Relaxed structures: Zr2SnSiTe2

One point defect at a time was put into Zr2SnSiTe2: Zr vacancy; Sn vacancy; Te vacancy. The perfect cell has 24 atoms. Its lattice was held, and the atoms relaxed.

Zr2SnSiTe2 (P-4m2), relaxed in r2SCAN (VASP):
{"group": "P-4m2", "cell": {"a": 3.938, "c": 8.836}, "sites": [["Si", "1b", 0.5, 0.5, 0], ["Sn", "1a", 0, 0, 0], ["Te", "2g", 0, 0.5, 0.6229], ["Zr", "2g", 0, 0.5, 0.2515]]}

Zr2SnSiTe2 (P-4m2), relaxed in PBEsol (VASP):
{"group": "P-4m2", "cell": {"a": 3.898, "c": 8.667}, "sites": [["Si", "1b", 0.5, 0.5, 0], ["Sn", "1a", 0, 0, 0], ["Te", "2g", 0, 0.5, 0.6188], ["Zr", "2g", 0, 0.5, 0.2544]]}

Zr2SnSiTe2 (P-4m2), relaxed in N12 (VASP):
{"group": "P-4m2", "cell": {"a": 3.862, "c": 8.619}, "sites": [["Si", "1b", 0.5, 0.5, 0], ["Sn", "1a", 0, 0, 0], ["Te", "2g", 0, 0.5, 0.6181], ["Zr", "2g", 0, 0.5, 0.2548]]}

A neutral Zr vacancy in Zr2SnSiTe2 (P-4m2), 24-atom cell, relaxed in r2SCAN (VASP):
23
Lattice="0 7.8755 0 -7.8755 0 0 3.9378 3.9378 8.8358" pbc="T T T"
Sn -3.938 3.998 0.022
Si -5.946 5.907 0.006
Si -1.93 5.907 0.006
Sn -3.938 7.816 0.022
Sn 0 0.118 0.099
Sn 0 3.82 0.099
Zr -3.938 1.969 2.246
Zr -3.938 5.907 2.341
Zr 0 5.907 2.27
Te -5.911 3.921 3.286
Te -1.964 3.921 3.286
Te -5.911 7.892 3.286
Te -1.964 7.892 3.286
Te -3.938 5.907 5.49
Te 0 5.907 5.461
Te -3.938 9.844 5.503
Te 0 9.844 5.561
Zr -1.977 3.944 6.593
Zr 1.977 3.944 6.593
Zr -1.977 7.87 6.593
Zr 1.977 7.87 6.593
Si -1.892 5.907 8.734
Si 1.892 5.907 8.734

A neutral Zr vacancy in Zr2SnSiTe2 (P-4m2), 24-atom cell, relaxed in PBEsol (VASP):
23
Lattice="0 7.7965 0 -7.7965 0 0 3.8982 3.8982 8.6667" pbc="T T T"
Sn -3.898 3.969 0.021
Si -5.903 5.847 0.004
Si -1.894 5.847 0.004
Sn -3.898 7.726 0.021
Sn 0 0.133 0.114
Sn 0 3.766 0.114
Zr -3.898 1.949 2.218
Zr 0 5.847 2.241
Zr -3.898 5.847 2.304
Te -5.864 3.872 3.236
Te -1.933 3.872 3.236
Te -5.864 7.823 3.236
Te -1.933 7.823 3.236
Te 0 5.847 5.346
Te -3.898 5.847 5.36
Te -3.898 9.746 5.374
Te 0 9.746 5.425
Zr -1.961 3.904 6.455
Zr 1.961 3.904 6.455
Zr -1.961 7.791 6.455
Zr 1.961 7.791 6.455
Si -1.862 5.847 8.578
Si 1.862 5.847 8.578

A neutral Zr vacancy in Zr2SnSiTe2 (P-4m2), 24-atom cell, relaxed in N12 (VASP):
23
Lattice="0 7.725 0 -7.725 0 0 3.8625 3.8625 8.6193" pbc="T T T"
Sn -3.862 3.943 0.021
Si -5.866 5.794 0
Si -1.859 5.794 0
Sn -3.862 7.644 0.021
Sn 0 0.158 0.133
Sn 0 3.704 0.133
Zr -3.862 1.931 2.201
Zr 0 5.794 2.225
Zr -3.862 5.794 2.291
Te -5.814 3.831 3.218
Te -1.911 3.831 3.218
Te -5.814 7.757 3.218
Te -1.911 7.757 3.218
Te -3.862 5.794 5.314
Te 0 5.794 5.313
Te -3.862 9.656 5.335
Te 0 9.656 5.414
Zr -1.948 3.869 6.421
Zr 1.948 3.869 6.421
Zr -1.948 7.719 6.421
Zr 1.948 7.719 6.421
Si -1.828 5.794 8.52
Si 1.828 5.794 8.52

A neutral Sn vacancy in Zr2SnSiTe2 (P-4m2), 24-atom cell, relaxed in r2SCAN (VASP):
{"group": "I-4m2", "cell": {"a": 7.876, "c": 17.672}, "sites": [["Si", "8g", 0.2437, 0.2437, 0], ["Sn", "2b", 0, 0, 0.5], ["Sn", "4f", 0, 0.5, 0.5034], ["Te", "8i", 0, 0.2465, 0.8157], ["Te", "8i", 0, 0.2514, 0.3114], ["Zr", "8i", 0, 0.2476, 0.6272], ["Zr", "8i", 0, 0.2541, 0.1216]]}

A neutral Sn vacancy in Zr2SnSiTe2 (P-4m2), 24-atom cell, relaxed in PBEsol (VASP):
{"group": "I-4m2", "cell": {"a": 7.796, "c": 17.333}, "sites": [["Si", "8g", 0.2428, 0.2428, 0.5], ["Sn", "2a", 0, 0, 0], ["Sn", "4f", 0, 0.5, 0.003], ["Te", "8i", 0, 0.2473, 0.3132], ["Te", "8i", 0, 0.252, 0.8093], ["Zr", "8i", 0, 0.2473, 0.129], ["Zr", "8i", 0, 0.2522, 0.6235]]}

A neutral Sn vacancy in Zr2SnSiTe2 (P-4m2), 24-atom cell, relaxed in N12 (VASP):
{"group": "I-4m2", "cell": {"a": 7.725, "c": 17.239}, "sites": [["Si", "8g", 0.2432, 0.2432, 0.5], ["Sn", "2a", 0, 0, 0], ["Sn", "4f", 0, 0.5, 0.0031], ["Te", "8i", 0, 0.2478, 0.3121], ["Te", "8i", 0, 0.2528, 0.8092], ["Zr", "8i", 0, 0.2471, 0.1291], ["Zr", "8i", 0, 0.2505, 0.623]]}

A neutral Te vacancy in Zr2SnSiTe2 (P-4m2), 24-atom cell, relaxed in r2SCAN (VASP):
23
Lattice="0 7.8755 0 -7.8755 0 0 3.9378 3.9378 8.8358" pbc="T T T"
Zr -3.938 1.969 2.229
Zr 0 1.969 2.209
Zr 0 5.907 2.235
Zr -3.938 5.907 2.25
Te -5.951 3.892 3.389
Te -1.924 3.892 3.389
Te -5.951 7.921 3.389
Te -1.924 7.921 3.389
Te -3.938 5.907 5.476
Te 0 5.907 5.505
Te -3.938 9.844 5.505
Zr -1.991 3.967 6.602
Zr 1.991 3.967 6.602
Zr -1.991 7.846 6.602
Zr 1.991 7.846 6.602
Sn -3.938 3.934 8.827
Si -1.97 5.907 8.811
Si 1.97 5.907 8.811
Sn -3.938 7.879 8.827
Sn 0 7.896 8.817
Si -1.957 9.844 8.811
Si 1.957 9.844 8.811
Sn 0 11.793 8.817

A neutral Te vacancy in Zr2SnSiTe2 (P-4m2), 24-atom cell, relaxed in PBEsol (VASP):
23
Lattice="0 7.7965 0 -7.7965 0 0 3.8982 3.8982 8.6667" pbc="T T T"
Zr -3.898 1.949 2.205
Zr 0 1.949 2.203
Zr -3.898 5.847 2.226
Zr 0 5.847 2.209
Te -5.885 3.86 3.345
Te -1.911 3.86 3.345
Te -5.885 7.835 3.345
Te -1.911 7.835 3.345
Te -3.898 5.847 5.354
Te 0 5.847 5.372
Te -3.898 9.746 5.372
Zr -1.967 3.922 6.451
Zr 1.967 3.922 6.451
Zr -1.967 7.773 6.451
Zr 1.967 7.773 6.451
Si -1.948 5.847 8.642
Si 1.948 5.847 8.642
Sn 0 7.816 8.649
Si -1.94 9.746 8.642
Si 1.94 9.746 8.642
Sn 0 11.675 8.649
Sn -3.898 3.899 8.658
Sn -3.898 7.796 8.658

A neutral Te vacancy in Zr2SnSiTe2 (P-4m2), 24-atom cell, relaxed in N12 (VASP):
23
Lattice="0 7.725 0 -7.725 0 0 3.8625 3.8625 8.6193" pbc="T T T"
Zr -3.862 1.931 2.197
Zr 0 1.931 2.192
Zr -3.862 5.794 2.226
Zr 0 5.794 2.199
Te -5.828 3.828 3.326
Te -1.897 3.828 3.326
Te -5.828 7.76 3.326
Te -1.897 7.76 3.326
Te -3.862 5.794 5.332
Te 0 5.794 5.336
Te -3.862 9.656 5.335
Zr -1.934 3.87 6.408
Zr 1.934 3.87 6.408
Zr -1.934 7.718 6.408
Zr 1.934 7.718 6.408
Sn -3.862 3.863 8.603
Si -1.928 5.794 8.589
Si 1.928 5.794 8.589
Sn -3.862 7.724 8.603
Sn 0 7.744 8.611
Si -1.926 9.656 8.606
Si 1.926 9.656 8.606
Sn 0 11.569 8.611
